Relaxed structures: Mn3Si

In Mn3Si, one Mn atom in 24 (next to 8 Mn) was replaced by Be or Lu. All runs used one cell of 32 atoms, in which the atoms and the lattice relaxed.

Be substituting for Mn (next to 8 Mn) in Mn3Si (Fm-3m), 1 in 24, spin-polarized, relaxed in PBEsol (doubtful: the cells may be in different spin or electronic states, so their differences needn't come from the stated change):
{"group": "Fm-3m", "cell": {"a": 11.081}, "sites": [["Be", "4a", 0, 0, 0], ["Mn", "4b", 0, 0, 0.5], ["Mn", "24d", 0, 0.25, 0.25], ["Mn", "32f", 0.1221, 0.1221, 0.1221], ["Mn", "32f", 0.1257, 0.1257, 0.3743], ["Si", "8c", 0.25, 0.25, 0.25], ["Si", "24e", 0, 0, 0.252]]}

Be substituting for Mn (next to 8 Mn) in Mn3Si (Fm-3m), 1 in 24, spin-polarized, relaxed in r2SCAN (doubtful):
{"group": "Fm-3m", "cell": {"a": 11.19}, "sites": [["Be", "4a", 0, 0, 0], ["Mn", "4b", 0, 0, 0.5], ["Mn", "24d", 0, 0.25, 0.25], ["Mn", "32f", 0.1209, 0.1209, 0.1209], ["Mn", "32f", 0.1266, 0.1266, 0.3734], ["Si", "8c", 0.25, 0.25, 0.25], ["Si", "24e", 0, 0, 0.2561]]}

Lu substituting for Mn (next to 8 Mn) in Mn3Si (Fm-3m), 1 in 24, spin-polarized, relaxed in PBEsol (doubtful):
{"group": "Fm-3m", "cell": {"a": 11.255}, "sites": [["Lu", "4a", 0, 0, 0], ["Mn", "4b", 0, 0, 0.5], ["Mn", "24d", 0, 0.25, 0.25], ["Mn", "32f", 0.1251, 0.1251, 0.3749], ["Mn", "32f", 0.1304, 0.1304, 0.1304], ["Si", "8c", 0.25, 0.25, 0.25], ["Si", "24e", 0, 0, 0.2525]]}
